Relaxed structures: Mn2Sn3O8

In Mn2Sn3O8, one O atom in 16 (next to 3 Sn) was replaced by N or P. All runs used one cell of 26 atoms, in which the atoms and the lattice relaxed.

Mn2Sn3O8 (C2/m), spin-polarized, relaxed in r2SCAN:
{"group": "C2/m", "cell": {"a": 10.281, "b": 6.206, "c": 5.386, "beta": 101.89}, "sites": [["Mn", "4i", 0.2041, 0.5, 0.0883], ["O", "4i", 0.102, 0, 0.37], ["O", "4i", 0.1048, 0.5, 0.3808], ["O", "8j", 0.1194, 0.2257, 0.8665], ["Sn", "2a", 0, 0, 0], ["Sn", "4h", 0, 0.2569, 0.5]]}

Mn2Sn3O8 (C2/m), spin-polarized, relaxed in PBEsol:
{"group": "C2/m", "cell": {"a": 10.18, "b": 6.199, "c": 5.405, "beta": 101.44}, "sites": [["Mn", "4i", 0.2024, 0.5, 0.0833], ["O", "4i", 0.1038, 0, 0.3682], ["O", "4i", 0.1056, 0.5, 0.3755], ["O", "8j", 0.1219, 0.2267, 0.8657], ["Sn", "2a", 0, 0, 0], ["Sn", "4h", 0, 0.2564, 0.5]]}

N substituting for O (next to 3 Sn) in Mn2Sn3O8 (C2/m), 1 in 16, spin-polarized, relaxed in r2SCAN:
26
Lattice="0 -6.1529 0 -4.031 3.0765 -5.3709 6.1351 3.0765 -5.2481" pbc="T T T"
O 2.683 3.076 -8.711
N 2.761 0 -8.631
Sn 1.55 1.552 -7.984
Sn 1.55 4.6 -7.984
O 0.372 3.076 -7.334
O 0.322 0 -7.173
O -2.593 -1.671 -6.099
O -2.593 1.671 -6.099
O 2.389 -1.456 -5.975
O 2.389 1.456 -5.975
Mn 4.104 0 -5.762
Mn -0.901 3.076 -5.724
Sn -3.962 -3.076 -5.331
Sn 1.035 0 -5.285
Mn 3.138 -3.076 -4.957
Mn -2.028 0 -4.901
O 4.607 -1.726 -4.606
O 4.607 1.726 -4.606
O -0.324 -1.396 -4.546
O -0.324 1.396 -4.546
O 1.767 -3.076 -3.372
O 1.743 0 -3.368
Sn 0.585 -4.57 -2.641
Sn 0.585 -1.582 -2.641
O -0.595 -3.076 -1.951
O -0.595 0 -1.907

N substituting for O (next to 3 Sn) in Mn2Sn3O8 (C2/m), 1 in 16, spin-polarized, relaxed in PBEsol:
26
Lattice="0 -6.1463 0 -4.0051 3.0732 -5.3969 6.068 3.0732 -5.2526" pbc="T T T"
N 2.774 0 -8.678
O 2.722 3.073 -8.732
Sn 1.568 1.549 -8.007
Sn 1.568 4.597 -8.007
O 0.39 3.073 -7.305
O 0.294 0 -7.221
O -2.555 -1.666 -6.143
O -2.555 1.666 -6.143
O 2.408 -1.414 -5.99
O 2.408 1.414 -5.99
Mn -0.927 3.073 -5.754
Mn 4.039 0 -5.684
Sn -3.958 -3.073 -5.353
Sn 1.004 0 -5.322
Mn -2.031 0 -4.987
Mn 3.056 -3.073 -4.926
O 4.586 -1.674 -4.596
O -0.385 -1.4 -4.588
O -0.385 1.4 -4.588
O 4.586 1.674 -4.596
O 1.702 -3.073 -3.395
O 1.698 0 -3.386
Sn 0.526 -4.569 -2.653
Sn 0.526 -1.578 -2.653
O -0.638 -3.073 -1.914
O -0.64 0 -1.904

P substituting for O (next to 3 Sn) in Mn2Sn3O8 (C2/m), 1 in 16, spin-polarized, relaxed in r2SCAN:
26
Lattice="0 -6.2221 0 -4.0491 3.111 -5.4509 6.1238 3.111 -5.2972" pbc="T T T"
O 2.487 3.111 -8.958
P 3.272 0 -8.637
Sn 1.459 1.595 -8.068
Sn 1.459 4.627 -8.068
O 0.289 3.111 -7.419
O 0.302 0 -7.251
O -2.606 -1.695 -6.253
O -2.606 1.695 -6.253
O 2.312 -1.527 -6
O 2.312 1.527 -6
Mn 4.126 0 -5.765
Mn -0.929 3.111 -5.75
Sn -4 3.111 -5.487
Sn 1.004 0 -5.335
Mn 3.104 -3.111 -5.027
Mn -2.113 0 -5.016
O 4.539 -1.796 -4.635
O -0.336 -1.4 -4.583
O -0.336 1.4 -4.583
O 4.539 1.796 -4.635
O 1.762 -3.111 -3.433
O 1.741 0 -3.43
Sn 0.605 -4.623 -2.691
Sn 0.605 -1.599 -2.691
O -0.608 0 -1.961
O -0.499 -3.111 -1.874

P substituting for O (next to 3 Sn) in Mn2Sn3O8 (C2/m), 1 in 16, spin-polarized, relaxed in PBEsol:
26
Lattice="0 -6.2115 0 -4.0182 3.1057 -5.4599 6.0664 3.1057 -5.2979" pbc="T T T"
O 2.512 3.106 -8.972
P 3.305 0 -8.652
Sn 1.466 1.588 -8.077
Sn 1.466 4.623 -8.077
O 0.294 3.106 -7.388
O 0.269 0 -7.278
O -2.552 -1.687 -6.267
O -2.552 1.687 -6.267
O 2.317 -1.5 -6.006
O 2.317 1.5 -6.006
Mn -0.944 3.106 -5.755
Mn 4.066 0 -5.726
Sn -3.981 3.106 -5.477
Sn 0.981 0 -5.358
Mn -2.112 0 -5.064
Mn 3.05 -3.106 -5.017
O 4.502 -1.767 -4.628
O -0.38 -1.408 -4.606
O -0.38 1.408 -4.606
O 4.502 1.767 -4.628
O 1.721 -3.106 -3.454
O 1.721 0 -3.441
Sn 0.576 -4.62 -2.694
Sn 0.576 -1.592 -2.694
O -0.629 0 -1.953
O -0.529 -3.106 -1.843
